Crystal record: W3Mo2C5 (P-6m2)

This crystal was built from W3Mo2N5 (P-6m2; itself made from WN by substitution) by replacing N by C.

Method
PBEsol: plane-wave DFT (VASP), gave the structure
MACE-MPA-0: machine-learned potential, relaxed for itself

Computing times, on virtual CPUs of a shared server
Method | k-points | One run
PBEsol (VASP) | 13×13×2 | 99 s on 1 CPU
r2SCAN (VASP) | 13×13×2 | 3.2 min on 2 CPUs
MACE-MPA-0 | n/a | under 1 s on 1 CPU
One run is the wall time to compute the 10-atom cell from scratch, at fixed geometry with those k-points, plus any analysis of its bands, orbitals and charges, which differs between methods.

The density of states is a broadened average over interpolated bands, and can be 20% or more from the value at the Fermi level itself. The formation energy's elemental references include diamond-cubic C.

Properties
Formation energy (eV/atom): PBEsol gives −0.231, MACE-MPA-0 gives −0.111
Volume per atom (Å³): PBEsol gives 10.26, MACE-MPA-0 gives 10.25
Bulk modulus (GPa): MACE-MPA-0 gives 440
Density of states at E_F (states/eV per atom): PBEsol gives 0.17
Highest phonon at Γ (cm⁻¹): PBEsol gives 746, MACE-MPA-0 gives 648

It has no band gap in PBEsol, and the states at the Fermi level are mainly W d and Mo d.

Stability
At 0 K, PBEsol finds no imaginary vibration at the zone centre.

Structure
{"space_group": "P-6m2 (No. 187)", "abc_angstrom": [2.899, 2.899, 14.105], "angles": [90, 90, 120], "sites": [["C", "2i", 0.6667, 0.3333, 0.1003], ["C", "2i", 0.6667, 0.3333, 0.3008], ["C", "1f", 0.6667, 0.3333, 0.5], ["Mo", "2g", 0, 0, 0.4006], ["W", "1a", 0, 0, 0], ["W", "2g", 0, 0, 0.2008]]}